Relaxed structures: VTaAs2Br2

Biaxial strain was applied to a sheet of VTaAs2Br2 in its plane. Positive strain is tensile. Only the atoms relaxed in the strained cells.

A sheet of VTaAs2Br2, -1% biaxial strain in its plane, spin-polarized, relaxed in PBEsol (VASP):
6
Lattice="0 -5.7761 0 3.3462 0 0 0 0 16.4107" pbc="T T F"
As 0 -3.727 6.496
As 1.673 -1.089 6.546
Ta 1.673 -4.838 8.028
V 0 -1.898 8.191
Br 0 -3.838 9.87
Br 1.673 -0.975 9.905

A sheet of VTaAs2Br2, -0.5% biaxial strain in its plane, spin-polarized, relaxed in PBEsol (VASP):
6
Lattice="0 -5.8052 0 3.3631 0 0 0 0 16.4107" pbc="T T F"
As 0 -3.751 6.511
As 1.682 -1.093 6.547
Ta 1.682 -4.869 8.03
V 0 -1.9 8.184
Br 0 -3.856 9.862
Br 1.682 -0.98 9.901

A sheet of VTaAs2Br2, +0.5% biaxial strain in its plane, spin-polarized, relaxed in PBEsol (VASP):
6
Lattice="0 -5.8636 0 3.3969 0 0 0 0 16.4107" pbc="T T F"
As 0 -3.796 6.53
As 1.698 -1.1 6.557
Ta 1.698 -4.922 8.029
V 0 -1.913 8.176
Br 0 -3.893 9.851
Br 1.698 -0.99 9.892

A sheet of VTaAs2Br2, +1% biaxial strain in its plane, spin-polarized, relaxed in PBEsol (VASP):
6
Lattice="0 -5.8928 0 3.4138 0 0 0 0 16.4107" pbc="T T F"
As 0 -3.819 6.539
As 1.707 -1.103 6.562
Ta 1.707 -4.948 8.029
V 0 -1.921 8.173
Br 0 -3.912 9.846
Br 1.707 -0.994 9.887
